Relaxed structures: WReS4

In WReS4, every Re atom was replaced by Zr, Nb, Mo or Hf. Each began in the structure of WReS4, and the atoms and the lattice relaxed within its symmetry.

WZrS4 (P-6m2), relaxed in rev-vdW-DF2 (VASP):
{"group": "P-6m2", "cell": {"a": 3.35, "c": 12.293}, "sites": [["S", "2h", "1/3", "2/3", 0.3767], ["S", "2i", "2/3", "1/3", 0.133], ["W", "1f", "2/3", "1/3", 0.5], ["Zr", "1c", "1/3", "2/3", 0]]}
